Relaxed structures: TaCo5

In TaCo5, a fraction x of the Ta atoms was replaced by Nb. Every composition used one cell of 12 atoms with 2 of these sites, and the atoms and the lattice relaxed.

TaNbCo10 (C2/m), spin-polarized, relaxed in PBEsol:
{"group": "C2/m", "cell": {"a": 7.108, "b": 7.095, "c": 5.648, "beta": 108.35}, "sites": [["Co", "4e", 0.25, 0.25, 0], ["Co", "4i", 0.1628, 0, 0.6512], ["Co", "4i", 0.163, 0.5, 0.6519], ["Co", "8j", 0.0874, 0.25, 0.3497], ["Nb", "2a", 0, 0, 0], ["Ta", "2b", 0, 0.5, 0]]}

TaNbCo10 (C2/m), spin-polarized, relaxed in r2SCAN+rVV10:
{"group": "C2/m", "cell": {"a": 7.104, "b": 7.125, "c": 5.762, "beta": 107.95}, "sites": [["Co", "4e", 0.25, 0.25, 0], ["Co", "4i", 0.162, 0.5, 0.6494], ["Co", "4i", 0.1625, 0, 0.6485], ["Co", "8j", 0.0875, 0.2502, 0.3499], ["Nb", "2a", 0, 0, 0], ["Ta", "2b", 0, 0.5, 0]]}
